Orthorhombic Ti2W2CrMoCo10 from first principles

Ti2W2CrMoCo10 was modelled from NbWMoCo5 (Amm2; itself made from NbCo3 by substitution) by replacing Nb by Ti, then replacing 50% of the Mo by Cr in an ordered pattern.

How was it computed?
Structure relaxed by PBEsol in our DFT code. Also run on that structure: r2SCAN (VASP). Relaxed separately: the machine-learned potential SevenNet-l3i5.

Computing times, on virtual CPUs of a shared AMD EPYC server
Method | k-points | One run
PBEsol (our DFT code) | 7×7×7 | 3.6 min on 2 CPUs
r2SCAN (VASP) | 7×7×7 | not given
TM (VASP) | 7×7×7 | not given
SevenNet-l3i5 | n/a | under 1 s on 1 CPU
PBEsol+DMFT (w2dynamics) | 8×8×8 | not given
One run is the wall time to compute the 16-atom cell from scratch, at fixed geometry with those k-points, plus any analysis of its bands, orbitals and charges, which differs between methods. DMFT's k-points and times are for primitive cells, which can have fewer atoms, and one run covers its bands and all the iterations of its loop.

The spins were started parallel, and another order may lie lower.

Where are the atoms?
The crystal is orthorhombic (Imm2). Its primitive cell in extended XYZ format, in Å:
16
Lattice="0 -5.1244 0 4.1245 -2.5622 4.403 -4.1245 -2.5622 4.403" pbc="T T T"
Co 0 -6.468 5.175
Co 0 -3.894 0.765
Co 2.078 -6.446 3.676
Co -2.078 -6.446 3.676
Co -2.075 -7.687 5.84
Co 2.075 -7.687 5.84
Co 2.078 -3.803 3.676
Co -2.078 -3.803 3.676
Co 0 -3.781 5.175
Co 0 -1.23 0.765
Ti 1.958 -5.124 5.721
Ti -1.958 -5.124 5.721
Cr 0 -5.124 7.466
Mo 0 -2.562 2.952
W 0 -5.124 2.964
W 0 -7.687 7.362

What does the calculation predict?
Property | PBEsol | SevenNet-l3i5 | r2SCAN
Formation energy (eV/atom) | −0.108 | −0.180 | n/a
Spin moment per atom (μB) | 0.14 | n/a | 0.38
Volume per atom (Å³) | 11.63 | 12.03 | n/a
Bulk modulus (GPa) | n/a | 223 | n/a

It has no band gap in PBEsol, and the states at the Fermi level are mainly Co d. The hybrid HSE06 in our DFT code has no result, as its electronic state failed the program's own checks. The hybrid HISS in our DFT code has no result, as its electronic state failed the program's own checks. Dynamical mean-field theory (PBEsol+DMFT in w2dynamics; U = 7.3 eV and J = 0.88 eV on Co d; U = 4.5 eV and J = 0.7 eV on Cr d; U = 3.2 eV and J = 0.53 eV on Mo d; U = 3.7 eV and J = 0.57 eV on Ti d) describes the paramagnet at 600 K. Such results depend on U and J. The paramagnet is a metal whose carriers scatter off the localised d electrons of Cr, so no mass enhancement is given. It has unscreened d moments of up to 1.4 μB.

What is known of its stability?
At 0 K, SevenNet-l3i5 finds no imaginary vibration in a supercell of 32 atoms.